Relaxed structures: In5P3AsSb

One point defect at a time was put into In5P3AsSb: In vacancy (next to 2 As, 1 P and 1 Sb); O interstitial. The perfect cell has 30 atoms. Its lattice was held, and the atoms relaxed.

In5P3AsSb (Cm), relaxed in HSE06:
{"group": "Cm", "cell": {"a": 14.215, "b": 4.292, "c": 10.515, "beta": 119.53}, "sites": [["As", "2a", 0.395, 0, 0.8455], ["In", "2a", 0.1042, 0.5, 0.3979], ["In", "2a", 0.1906, 0, 0.7776], ["In", "2a", 0.3145, 0.5, 0.2228], ["In", "2a", 0.4019, 0, 0.598], ["In", "2a", 0.4887, 0.5, 0.0045], ["P", "2a", 0.0062, 0, 0.2588], ["P", "2a", 0.0953, 0.5, 0.6365], ["P", "2a", 0.304, 0.5, 0.4587], ["Sb", "2a", 0.1996, 0, 0.0497]]}

In5P3AsSb (Cm), relaxed in PBEsol:
{"group": "Cm", "cell": {"a": 14.161, "b": 4.276, "c": 10.475, "beta": 119.55}, "sites": [["As", "2a", 0.395, 0, 0.8454], ["In", "2a", 0.1044, 0.5, 0.3977], ["In", "2a", 0.1903, 0, 0.7767], ["In", "2a", 0.315, 0.5, 0.2237], ["In", "2a", 0.4021, 0, 0.5981], ["In", "2a", 0.4883, 0.5, 0.0047], ["P", "2a", 0.0063, 0, 0.2592], ["P", "2a", 0.0951, 0.5, 0.636], ["P", "2a", 0.3041, 0.5, 0.4592], ["Sb", "2a", 0.1993, 0, 0.0493]]}

In5P3AsSb (Cm), relaxed in r2SCAN+D3(BJ):
{"group": "Cm", "cell": {"a": 14.161, "b": 4.277, "c": 10.474, "beta": 119.57}, "sites": [["As", "2a", 0.3949, 0, 0.8454], ["In", "2a", 0.1044, 0.5, 0.3976], ["In", "2a", 0.1903, 0, 0.777], ["In", "2a", 0.3147, 0.5, 0.2233], ["In", "2a", 0.4021, 0, 0.5984], ["In", "2a", 0.4884, 0.5, 0.0043], ["P", "2a", 0.0064, 0, 0.259], ["P", "2a", 0.0951, 0.5, 0.636], ["P", "2a", 0.3042, 0.5, 0.4594], ["Sb", "2a", 0.1995, 0, 0.0495]]}

A neutral In vacancy (next to 2 As, 1 P and 1 Sb) in In5P3AsSb (Cm), 30-atom cell, spin-polarized, relaxed in HSE06:
29
Lattice="-7.1075 -6.4382 0.0055 -7.1075 6.4382 0.0055 5.1762 0 -9.1528" pbc="T T T"
In -1.96 -2.17 -9.04
In -1.96 2.17 -9.04
Sb 0.798 -2.448 -8.594
Sb 0.798 2.448 -8.594
In 1.447 0 -7.236
In -5.628 -1.515 -7.108
In -5.628 1.515 -7.108
P -10.182 0 -6.925
P -3.111 -2.11 -6.753
P -3.111 2.11 -6.753
In -2.442 -4.292 -5.529
In -2.363 0 -5.469
In -2.442 4.292 -5.529
P -7.025 -2.108 -4.959
P 0.171 0 -4.985
P -7.025 2.108 -4.959
In -6.297 -4.272 -3.722
In -6.297 4.272 -3.722
In -6.436 0 -3.588
P -3.762 -4.301 -3.31
P -3.837 0 -3.3
P -3.762 4.301 -3.31
In -3.229 -2.132 -1.992
In -3.229 2.132 -1.992
In -10.417 0 -1.843
As -7.723 -4.334 -1.408
As -7.723 4.334 -1.408
As -7.771 0 -1.291
Sb -13.951 0 0.008

A neutral In vacancy (next to 2 As, 1 P and 1 Sb) in In5P3AsSb (Cm), 30-atom cell, spin-polarized, relaxed in PBEsol (doubtful):
29
Lattice="-7.0803 -6.4141 0.0066 -7.0803 6.4141 0.0066 5.1579 0 -9.1176" pbc="T T T"
In -1.955 -2.159 -8.996
In -1.955 2.159 -8.996
Sb 0.802 -2.43 -8.559
Sb 0.802 2.43 -8.559
In 1.474 0 -7.191
In -5.616 -1.506 -7.118
In -5.616 1.506 -7.118
P -10.103 0 -6.906
P -3.115 -2.109 -6.716
P -3.115 2.109 -6.716
In -2.438 -4.296 -5.499
In -2.352 0 -5.45
In -2.438 4.296 -5.499
P -6.996 -2.094 -4.961
P 0.177 0 -4.96
P -6.996 2.094 -4.961
In -6.264 -4.243 -3.712
In -6.264 4.243 -3.712
In -6.437 0 -3.571
P -3.741 -4.305 -3.262
P -3.84 0 -3.296
P -3.741 4.305 -3.262
In -3.213 -2.116 -1.99
In -3.213 2.116 -1.99
In -10.456 0 -1.743
As -7.681 -4.303 -1.416
As -7.681 4.303 -1.416
As -7.793 0 -1.272
Sb -13.805 0 -0.039

A neutral In vacancy (next to 2 As, 1 P and 1 Sb) in In5P3AsSb (Cm), 30-atom cell, spin-polarized, relaxed in r2SCAN:
29
Lattice="-7.1145 -6.4457 0.0068 -7.1145 6.4457 0.0068 5.1829 0 -9.1596" pbc="T T T"
In -1.962 -2.172 -9.045
In -1.962 2.172 -9.045
Sb 0.801 -2.45 -8.598
Sb 0.801 2.45 -8.598
In 1.454 0 -7.239
In -5.634 -1.514 -7.115
In -5.634 1.514 -7.115
P -10.186 0 -6.926
P -3.115 -2.113 -6.755
P -3.115 2.113 -6.755
In -2.444 -4.299 -5.531
In -2.362 0 -5.471
In -2.444 4.299 -5.531
P -7.03 -2.109 -4.963
P 0.174 0 -4.986
P -7.03 2.109 -4.963
In -6.302 -4.274 -3.724
In -6.302 4.274 -3.724
In -6.448 0 -3.584
P -3.764 -4.307 -3.309
P -3.844 0 -3.303
P -3.764 4.307 -3.309
In -3.231 -2.134 -1.994
In -3.231 2.134 -1.994
In -10.439 0 -1.833
As -7.729 -4.334 -1.413
As -7.729 4.334 -1.413
As -7.788 0 -1.287
Sb -13.949 0 0.002

A neutral In vacancy (next to 2 As, 1 P and 1 Sb) in In5P3AsSb (Cm), 30-atom cell, spin-polarized, relaxed in r2SCAN+D3(BJ):
29
Lattice="-7.0807 -6.4154 0.0073 -7.0807 6.4154 0.0073 5.1591 0 -9.1155" pbc="T T T"
In -1.954 -2.163 -9
In -1.954 2.163 -9
Sb 0.799 -2.442 -8.556
Sb 0.799 2.442 -8.556
In 1.452 0 -7.205
In -5.612 -1.5 -7.092
In -5.612 1.5 -7.092
P -10.131 0 -6.897
P -3.105 -2.106 -6.719
P -3.105 2.106 -6.719
In -2.433 -4.283 -5.504
In -2.433 4.283 -5.504
In -2.349 0 -5.444
P 0.177 0 -4.961
P -6.996 -2.099 -4.943
P -6.996 2.099 -4.943
In -6.268 -4.251 -3.707
In -6.268 4.251 -3.707
In -6.426 0 -3.564
P -3.742 -4.292 -3.287
P -3.83 0 -3.288
P -3.742 4.292 -3.287
In -3.214 -2.122 -1.985
In -3.214 2.122 -1.985
In -10.407 0 -1.798
As -7.688 -4.315 -1.407
As -7.688 4.315 -1.407
As -7.761 0 -1.276
Sb -13.858 0 -0.002

A neutral O interstitial in In5P3AsSb (Cm), 30-atom cell, relaxed in HSE06:
31
Lattice="-7.1075 -6.4382 0.0055 -7.1075 6.4382 0.0055 5.1762 0 -9.1528" pbc="T T T"
In -2.16 -2.129 -9.109
In 4.98 0.044 -9.089
In -2.015 2.167 -9.138
Sb -6.474 0.043 -8.688
Sb 0.718 2.181 -8.68
Sb 0.589 -2.087 -8.619
In -5.748 -2.081 -7.084
In 1.425 0.055 -7.078
In -5.751 2.194 -7.098
P -3.199 2.304 -6.897
P -3.213 -2.044 -6.78
P -10.271 0.077 -6.749
In -2.502 0.19 -5.673
In -2.558 -4.178 -5.495
In -2.496 4.358 -5.513
P -0.015 0.09 -4.972
P -7.161 2.246 -4.973
P -7.096 -2.094 -4.919
In -6.525 0.121 -3.709
In -6.47 4.374 -3.713
In -6.425 -4.241 -3.642
P -3.974 0.244 -3.593
P -3.913 4.283 -3.367
P -3.886 -4.441 -3.307
O -3.568 -1.204 -3.155
In -3.268 2.176 -2.063
In -10.365 -0.102 -2.02
In -3.123 -2.613 -1.739
As -7.827 -4.269 -1.404
As -7.812 0.024 -1.403
As -7.707 4.312 -1.38

A neutral O interstitial in In5P3AsSb (Cm), 30-atom cell, relaxed in PBEsol:
31
Lattice="-7.0803 -6.4141 0.0066 -7.0803 6.4141 0.0066 5.1579 0 -9.1176" pbc="T T T"
In -2.159 -2.118 -9.064
In -2.007 2.173 -9.106
In 4.961 0.052 -9.038
Sb -6.445 0.059 -8.654
Sb 0.586 -2.047 -8.593
Sb 0.722 2.191 -8.642
In -5.727 2.21 -7.072
In -5.727 -2.051 -7.04
In 1.429 0.076 -7.035
P -3.185 2.312 -6.873
P -3.201 -2.024 -6.744
P -10.224 0.085 -6.703
In -2.476 0.206 -5.663
In -2.55 -4.146 -5.467
In -2.479 4.345 -5.481
P -7.135 2.248 -4.955
P -7.065 -2.082 -4.882
P -0.01 0.1 -4.943
In -6.508 0.134 -3.689
In -6.439 4.363 -3.701
In -6.388 -4.217 -3.614
P -3.963 0.201 -3.601
P -3.897 4.226 -3.35
P -3.864 -4.452 -3.29
O -3.603 -1.295 -3.239
In -3.252 2.116 -2.054
In -10.323 -0.137 -2.012
In -3.108 -2.621 -1.732
As -7.794 -4.251 -1.39
As -7.784 0.029 -1.39
As -7.676 4.316 -1.379

A neutral O interstitial in In5P3AsSb (Cm), 30-atom cell, relaxed in r2SCAN:
31
Lattice="-7.1145 -6.4457 0.0068 -7.1145 6.4457 0.0068 5.1829 0 -9.1596" pbc="T T T"
In -2.165 -2.128 -9.112
In 4.985 0.047 -9.09
In -2.018 2.178 -9.149
Sb -6.478 0.049 -8.689
Sb 0.72 2.192 -8.681
Sb 0.591 -2.07 -8.635
In -5.753 -2.075 -7.078
In 1.43 0.065 -7.074
In -5.757 2.211 -7.105
P -3.201 2.316 -6.905
P -3.215 -2.041 -6.779
P -10.277 0.081 -6.744
In -2.499 0.199 -5.684
In -2.558 -4.175 -5.494
In -2.496 4.365 -5.51
P -0.015 0.093 -4.969
P -7.166 2.25 -4.973
P -7.101 -2.095 -4.91
In -6.531 0.124 -3.702
In -6.476 4.38 -3.712
In -6.428 -4.243 -3.635
P -3.975 0.224 -3.603
P -3.917 4.268 -3.365
P -3.888 -4.46 -3.308
O -3.569 -1.247 -3.216
In -3.267 2.153 -2.06
In -10.376 -0.119 -2.019
In -3.126 -2.622 -1.747
As -7.832 -4.273 -1.398
As -7.825 0.027 -1.399
As -7.719 4.327 -1.383

A neutral O interstitial in In5P3AsSb (Cm), 30-atom cell, relaxed in r2SCAN+D3(BJ):
31
Lattice="-7.0807 -6.4154 0.0073 -7.0807 6.4154 0.0073 5.1591 0 -9.1155" pbc="T T T"
In -2.156 -2.116 -9.066
In 4.961 0.049 -9.041
Sb 0.589 -2.05 -8.599
Sb -6.447 0.054 -8.646
Sb 0.719 2.187 -8.637
In -5.729 2.209 -7.072
In -5.725 -2.058 -7.038
In 1.426 0.069 -7.034
P -3.184 2.312 -6.874
P -3.197 -2.026 -6.743
P -10.225 0.084 -6.704
In -2.482 0.205 -5.659
In -2.547 -4.149 -5.465
In -2.479 4.346 -5.48
P -7.065 -2.084 -4.878
P -0.015 0.096 -4.94
P -7.133 2.244 -4.949
In -6.502 0.129 -3.681
In -6.444 4.362 -3.694
In -6.393 -4.221 -3.613
P -3.958 0.214 -3.591
P -3.868 -4.453 -3.291
P -3.898 4.231 -3.348
O -3.571 -1.271 -3.231
In -10.327 -0.134 -2.007
In -3.249 2.124 -2.045
In -3.112 -2.616 -1.742
As -7.792 -4.252 -1.388
As -7.788 0.029 -1.39
As -7.684 4.315 -1.379
In -7.165 2.172 0.007
